Orthorhombic Nb2MoRu3Si3 from first principles

This crystal was derived from Zr2MoRu3Si3 (Amm2; itself made from ZrRuSi by substitution) by replacing Zr by Ta, then replacing Ta by Nb.

VASP relaxed the cell in r2SCAN, with PBE PAW potentials (Si, Nb_sv, Mo_sv, Ru_pv), a 500 eV cutoff, Gaussian smearing of 0.1 eV. That geometry also served for PBE (GPAW). A copy was also relaxed with PBEsol (VASP) and the machine-learned potential PET-OMAD-S.

Computing times, on virtual CPUs of a shared server
Method | k-points | One run
r2SCAN (VASP) | 8×6×6 | not given
r2SCAN (GPAW) | 8×6×6 | 5.2 min on 8 CPUs
PBEsol (VASP) | 8×6×6 | not given
PBE (GPAW) | 8×6×6 | 2.1 min on 8 CPUs
r2SCAN+rVV10 (VASP) | 8×6×6 | not given
PET-OMAD-S | n/a | under 1 s on 1 CPU
One run is the wall time to compute the 9-atom cell from scratch, at fixed geometry with those k-points, plus any analysis of its bands, orbitals and charges, which differs between methods.

The density of states is a broadened average over interpolated bands, and can be 20% or more from the value at the Fermi level itself.

The crystal is orthorhombic (Amm2). Its primitive cell in POSCAR format:
Nb2MoRu3Si3
1.0
3.7531 0 0
0 5.4096 3.2043
0 -5.4096 3.2043
Si Nb Mo Ru
3 2 1 3
Direct
0.5 0.9846 0.9846
0 0.3434 0.6651
0 0.6651 0.3434
0.5 0.4238 0.0065
0.5 0.0065 0.4238
0.5 0.5815 0.5815
0 0.0041 0.7506
0 0.7506 0.0041
0 0.2404 0.2404

Property | Method and value
Formation energy (eV/atom) | r2SCAN gives −0.594, PBEsol gives −0.598, PET-OMAD-S gives −0.626
Volume per atom (Å³) | r2SCAN gives 14.46, PBEsol gives 14.26, PET-OMAD-S gives 14.22
Bulk modulus (GPa) | PET-OMAD-S gives 237
Density of states at E_F (states/eV per atom) | r2SCAN gives 0.65, PBEsol gives 0.72, PBE gives 0.74

It has no band gap in r2SCAN, and the states at the Fermi level are mainly Ru d, Mo d and Nb d. Local-orbital BLYP in the program SIESTA disagrees on the formation energy, giving −0.384 eV/atom.

At 0 K, PET-OMAD-S finds no imaginary vibration in a supercell of 72 atoms.